Crystal record: NaZnSeH (R-3m)

The starting structure is a calculated one from the Alexandria database (agm005191365).

We optimised the atoms and lattice with plane-wave HSE06 in VASP, keeping the symmetry. We then ran mBJ (VASP) on the result. For comparison we relaxed it with r2SCAN (VASP) and the machine-learned potential PET-OMAD-S.

Computing times, on virtual CPUs of a shared Intel Xeon server
Method | k-points | One run
HSE06 (VASP) | 4×4×4 | 6.2 min on 8 CPUs
r2SCAN (VASP) | 7×7×7 | 3.8 min on 2 CPUs
mBJ (VASP) | 7×7×7 | 4 min on 1 CPU
M11-L (VASP) | 7×7×7 | 13 min on 4 CPUs
PET-OMAD-S | n/a | under 1 s on 1 CPU
One run is the wall time to compute the 8-atom cell from scratch, at fixed geometry with those k-points, plus any analysis of its bands, orbitals and charges, which differs between methods. Semilocal runs correct the energies, forces and stresses of HSE06 (VASP) for a coarse k-mesh, and a single run's time leaves them out.

The HSE06 k-mesh is coarse, which can put its gap about 0.05 eV off.

The crystal is trigonal (R-3m). Its primitive cell in POSCAR format:
NaZnSeH
1.0
1.988 3.4433 0
-1.988 3.4433 0
0 -2.2956 10.9168
H Na Zn Se
2 2 2 2
Direct
0.1933 0.1933 0.5798
0.8067 0.8067 0.4202
0 0 0
0.5 0.5 0.5
0.243 0.243 0.7289
0.757 0.757 0.2711
0.3939 0.3939 0.1817
0.6061 0.6061 0.8183

Zn has 1 H at 1.63 and 3 Se at 2.49 Å.

Band gap (eV): HSE06 gives 3.24, r2SCAN gives 2.75, mBJ gives 3.87
Formation energy (eV/atom): HSE06 gives −0.673, r2SCAN gives −0.711, PET-OMAD-S gives −0.574
Volume per atom (Å³): HSE06 gives 18.68, r2SCAN gives 18.23, PET-OMAD-S gives 18.09
Bulk modulus (GPa): PET-OMAD-S gives 34
Harmonic-mean electron mass (m_e): r2SCAN gives 0.208
Harmonic-mean hole mass (m_e): r2SCAN gives 0.63

In HSE06 the gap is direct; the valence edge is mainly Se p and H s; the conduction edge is mainly Zn s and Se s. The hybrid M06 in the program VASP has no result, as it failed a test of convergence.

At 0 K, PET-OMAD-S finds no imaginary vibration in a supercell of 32 atoms.